Relaxed structures: AsNbO4

One point defect at a time was put into AsNbO4: O vacancy (site 2 of 4); As vacancy; As interstitial. The perfect cell has 24 atoms. Its lattice was held, and the atoms relaxed.

A neutral O vacancy (site 2 of 4) in AsNbO4 (P21), 24-atom cell, relaxed in HSE06:
23
Lattice="-3.2015 0 -6.6493 5.78 5.5297 0.1281 5.78 -5.5297 0.1281" pbc="T T T"
O 2.46 -1.268 -6.423
O 2.796 4.242 -6.369
Nb 2.682 0.095 -5.299
O -1.072 0.66 -5.282
Nb 8.7 0.089 -5.095
O 4.443 0.765 -5.147
As 0.307 1.618 -4.611
As 5.717 1.826 -4.461
O 6.998 0.636 -4.27
O 2.656 -0.701 -3.597
O 3.187 4.648 -3.573
O 5.11 1.85 -2.777
O 5.662 -4.08 -2.707
O 1.334 -2.211 -2.021
O 7.152 -1.99 -1.918
As 2.575 -0.973 -1.863
As 8.358 -0.696 -1.828
O 3.917 -2.127 -1.746
Nb 5.6 -2.824 -1.299
Nb 5.417 2.864 -1.186
O 3.815 3.809 -1.2
O 5.391 1.509 0.021
O 5.683 -4.009 0.082

A neutral O vacancy (site 2 of 4) in AsNbO4 (P21), 24-atom cell, relaxed in PBEsol:
23
Lattice="-3.1391 0 -6.5474 5.5956 5.5056 0.16 5.5956 -5.5056 0.16" pbc="T T T"
O 2.362 -4.006 -6.367
O 2.58 -1.275 -6.377
O 2.705 4.178 -6.27
O -0.857 0.603 -5.31
Nb 2.781 0.103 -5.212
O 4.499 0.858 -5.169
Nb 8.533 0.071 -4.948
As 0.413 1.61 -4.452
As 5.683 1.887 -4.224
O 6.923 0.639 -3.925
O 2.853 -0.77 -3.543
O 3.26 4.592 -3.463
O 4.804 1.767 -2.653
O 5.239 -4.052 -2.611
O 1.003 -2.016 -2.272
O 6.71 -1.987 -2.183
As 2.314 -0.893 -1.852
As 7.903 -0.708 -1.828
O 3.51 -2.15 -1.352
Nb 5.275 -2.787 -1.199
Nb 5.069 2.876 -1.095
O 3.404 3.695 -1.017
O 5.175 1.477 0.112

A neutral O vacancy (site 2 of 4) in AsNbO4 (P21), 24-atom cell, relaxed in r2SCAN:
23
Lattice="-3.1503 0 -6.6901 5.6166 5.3608 0.163 5.6166 -5.3608 0.163" pbc="T T T"
O 2.576 -1.354 -6.407
O 2.751 3.923 -6.287
O -0.925 0.618 -5.404
Nb 2.722 0.083 -5.317
O 4.417 0.912 -5.274
Nb 8.519 0.024 -5.046
As 0.363 1.601 -4.579
As 5.635 1.888 -4.36
O 6.871 0.643 -4.123
O 2.827 -0.71 -3.601
O 3.235 4.505 -3.503
O 4.841 1.757 -2.756
O 5.328 -3.963 -2.715
O 1.07 -1.926 -2.215
O 6.813 -1.904 -2.097
As 2.399 -0.81 -1.893
As 8.004 -0.619 -1.828
O 3.597 -2.063 -1.448
Nb 5.338 -2.753 -1.242
Nb 5.13 2.775 -1.14
O 3.519 3.707 -1.038
O 5.129 1.322 -0.007
O 5.487 -4.041 0.067

A neutral As vacancy in AsNbO4 (P21), 24-atom cell, spin-polarized, relaxed in HSE06:
23
Lattice="-3.2015 0 -6.6493 5.78 5.5297 0.1281 5.78 -5.5297 0.1281" pbc="T T T"
O 2.572 -3.831 -6.413
O 2.205 1.84 -6.378
Nb 2.979 -5.401 -5.447
O -0.994 0.698 -5.251
Nb 3.123 0.123 -5.072
O 4.607 1.479 -4.882
O 7.131 0.683 -4.226
As 0.099 1.512 -4.168
O 1.458 0.48 -4.074
O 3.801 -1.002 -3.999
O 3.113 4.459 -3.939
As 5.804 1.559 -3.684
O 6.16 3.109 -3.071
O 5.134 -3.948 -2.539
O 6.857 -1.944 -2.408
As 8.221 -0.906 -2.177
O 5.267 1.019 -2.177
O 3.57 3.394 -1.44
Nb 5.297 2.855 -1.162
Nb 5.453 -2.435 -1.028
O 3.815 -2.018 -1.004
O 6.013 4.474 -0.189
O 6.19 -0.969 0.073

A neutral As vacancy in AsNbO4 (P21), 24-atom cell, spin-polarized, relaxed in PBEsol:
23
Lattice="-3.1391 0 -6.5474 5.5956 5.5056 0.16 5.5956 -5.5056 0.16" pbc="T T T"
O 2.302 -3.818 -6.248
O 2.1 1.851 -6.169
Nb 2.982 -5.355 -5.35
O -0.88 0.845 -5.235
Nb 2.994 0.109 -4.989
O 4.492 1.462 -4.851
O 6.972 0.551 -3.968
As 0.176 1.709 -4.037
O 3.753 -1.043 -3.95
O 1.453 0.524 -3.852
O 3.134 4.377 -3.89
As 5.628 1.521 -3.573
O 6.027 3.086 -2.979
O 4.792 -3.897 -2.474
O 6.55 -2.054 -2.461
As 7.889 -0.932 -2.166
O 5.023 1.01 -2.065
O 3.409 3.409 -1.333
Nb 5.149 2.873 -1.088
Nb 5.076 -2.462 -0.983
O 3.416 -2.061 -0.864
O 5.951 4.475 -0.222
O 5.897 -0.972 0.029

A neutral As vacancy in AsNbO4 (P21), 24-atom cell, spin-polarized, relaxed in r2SCAN:
23
Lattice="-3.1503 0 -6.6901 5.6166 5.3608 0.163 5.6166 -5.3608 0.163" pbc="T T T"
O 2.34 -3.712 -6.412
O 2.073 1.754 -6.35
Nb 2.977 -5.229 -5.456
O -0.895 0.83 -5.312
Nb 3.01 0.081 -5.067
O 4.476 1.453 -4.893
O 3.749 -1.113 -4.069
O 6.959 0.57 -4.134
As 0.132 1.638 -4.101
O 1.442 0.518 -3.955
O 3.122 4.251 -3.956
As 5.642 1.503 -3.656
O 6.036 3.041 -3.036
O 4.828 -3.826 -2.519
O 6.597 -1.947 -2.462
As 7.956 -0.867 -2.21
O 5.064 0.939 -2.162
O 3.422 3.323 -1.387
Nb 5.156 2.765 -1.118
Nb 5.125 -2.364 -1.016
O 3.474 -1.938 -0.899
O 5.99 4.329 -0.196
O 5.969 -0.929 0.049

A neutral As interstitial in AsNbO4 (P21), 24-atom cell, spin-polarized, relaxed in HSE06:
25
Lattice="-3.2015 0 -6.6493 5.78 5.5297 0.1281 5.78 -5.5297 0.1281" pbc="T T T"
O 2.488 -1.41 -6.507
O 2.884 4.155 -6.512
As 5.662 -0.858 -5.457
Nb 2.941 -0.096 -5.382
O -1.304 0.709 -5.408
O 4.863 0.818 -5.175
Nb 8.518 0.001 -5.14
As 0.037 1.678 -4.762
O 1.264 0.417 -4.583
As 5.878 2.143 -4.318
O 7.363 1.226 -4.204
O 3.263 -0.936 -3.681
O 2.977 4.448 -3.726
O 5.237 -3.82 -2.986
O 5.271 1.686 -2.747
O 1.235 -2.021 -2.369
As 2.585 -0.903 -2.061
O 7.119 -2.25 -1.932
As 8.332 -0.987 -1.867
O 3.663 -2.155 -1.407
O 3.873 3.499 -1.374
Nb 5.407 -2.857 -1.329
Nb 5.597 2.796 -1.185
O 5.464 -4.247 -0.221
O 5.859 1.399 -0.006

A neutral As interstitial in AsNbO4 (P21), 24-atom cell, spin-polarized, relaxed in PBEsol:
25
Lattice="-3.1391 0 -6.5474 5.5956 5.5056 0.16 5.5956 -5.5056 0.16" pbc="T T T"
O 2.39 -1.409 -6.345
As 5.536 -0.824 -5.486
O -1.105 0.72 -5.439
Nb 2.936 -0.091 -5.219
O 4.782 0.878 -5.174
Nb 8.356 -0.022 -5.046
As 0.107 1.722 -4.545
O 1.344 0.464 -4.212
As 5.857 2.163 -4.188
O 7.22 1.067 -3.894
O 3.05 4.335 -3.691
O 3.31 -1.001 -3.544
O 4.851 -3.843 -2.837
O 4.953 1.692 -2.737
O 1.071 -2.059 -2.53
O 6.677 -2.133 -2.089
As 2.336 -0.865 -2.052
As 7.96 -0.941 -1.88
Nb 5.069 -2.791 -1.219
O 3.319 -2.117 -1.174
O 3.553 3.41 -1.178
Nb 5.305 2.734 -1.148
O 5.237 -4.183 -0.077
O 6.009 4.15 0.015
O 5.573 1.363 0.059
